CrNF (Cmmm)

The starting structure is that of CrO2 (P4_2/mnm), with O replaced by equal parts of N and F in one ordered arrangement.

PBEsol: plane-wave DFT (Quantum ESPRESSO), gave the structure
PBEsol+U: plane-wave DFT (VASP; U = 3.5 eV on Cr d, U = 4.5 eV on Mn d), at the PBEsol geometry
MS2: meta-GGA DFT (GPAW), at the PBEsol geometry

Computing times, on virtual CPUs of a shared Intel Xeon server
Method | k-points | One run
PBEsol (Quantum ESPRESSO) | 8×8×13 | 2 min on 8 CPUs
PBEsol+U (VASP) | 8×8×13 | not given
MS2 (GPAW) | 8×8×13 | not given
HSE06 (VASP) | 5×5×7 | not given
One run is the wall time to compute the 6-atom cell from scratch, at fixed geometry with those k-points, plus any analysis of its bands, orbitals and charges, which differs between methods.

The density of states is a broadened average over interpolated bands, and can be 20% or more from the value at the Fermi level itself. Bulk CrNF was computed with parallel spins. At its relaxed geometry under PBEsol, one antiparallel start ends about 155 meV per magnetic atom higher, and no other order was tried.

The crystal is orthorhombic, Cmmm (No. 65), with a = 6.235 Å, b = 6.936 Å, c = 2.850 Å. Its sites are N 4g (0.202, 0, 0); F 4j (0, 0.304, 1/2); Cr 2d (0, 0, 1/2), 2b (0, 1/2, 0).

Property | Method and value
Formation energy (eV/atom) | PBEsol gives −1.045
Spin moment per atom (μB) | PBEsol gives 0.67, PBEsol+U gives 0.67, MS2 gives 0.67
Volume per atom (Å³) | PBEsol gives 10.27
Density of states within 0.4 eV of E_F (states/eV per atom) | PBEsol gives 0.39, PBEsol+U gives 0.23, MS2 gives 0.21

It has no band gap in PBEsol, and the states at the Fermi level are mainly Cr d and N p. The machine-learned potential SevenNet-l3i5 has no result, as it relaxes the crystal to another structure.